Relaxed structures: SrAuSi

In SrAuSi, every Sr atom was replaced by Ca, Ba or La. Each began in the structure of SrAuSi, and the atoms and the lattice relaxed within its symmetry.

SrAuSi (Pmma), relaxed in PBEsol:
{"group": "Pmma", "cell": {"a": 4.012, "b": 4.489, "c": 7.955}, "sites": [["Au", "2f", 0.25, 0.5, 0.6156], ["Si", "2f", 0.25, 0.5, 0.9202], ["Sr", "2e", 0.25, 0, 0.2474]]}

CaAuSi (Pmma), relaxed in PBEsol:
{"group": "Pmma", "cell": {"a": 3.917, "b": 4.16, "c": 7.918}, "sites": [["Au", "2f", 0.25, 0.5, 0.6169], ["Ca", "2e", 0.25, 0, 0.2454], ["Si", "2f", 0.25, 0.5, 0.9196]]}

BaAuSi (Pmma), relaxed in PBEsol:
{"group": "Pmma", "cell": {"a": 4.103, "b": 4.765, "c": 8.019}, "sites": [["Au", "2f", 0.25, 0.5, 0.6155], ["Ba", "2e", 0.25, 0, 0.2457], ["Si", "2f", 0.25, 0.5, 0.9218]]}

LaAuSi (Pmma), relaxed in PBEsol:
{"group": "Pmma", "cell": {"a": 4.281, "b": 4.098, "c": 7.725}, "sites": [["Au", "2f", 0.25, 0.5, 0.6083], ["La", "2e", 0.25, 0, 0.2353], ["Si", "2f", 0.25, 0.5, 0.9283]]}

BaAuSi (Pmma), held on the lattice of SrAuSi, relaxed in r2SCAN:
{"group": "Pmma", "cell": {"a": 4.028, "b": 4.57, "c": 8.013}, "sites": [["Au", "2f", 0.25, 0.5, 0.6164], ["Ba", "2e", 0.25, 0, 0.2469], ["Si", "2f", 0.25, 0.5, 0.9243]]}

BaAuSi (Pmma), held on the lattice of SrAuSi, relaxed in PBEsol:
{"group": "Pmma", "cell": {"a": 4.012, "b": 4.489, "c": 7.954}, "sites": [["Au", "2f", 0.25, 0.5, 0.6156], ["Ba", "2e", 0.25, 0, 0.2465], ["Si", "2f", 0.25, 0.5, 0.9237]]}
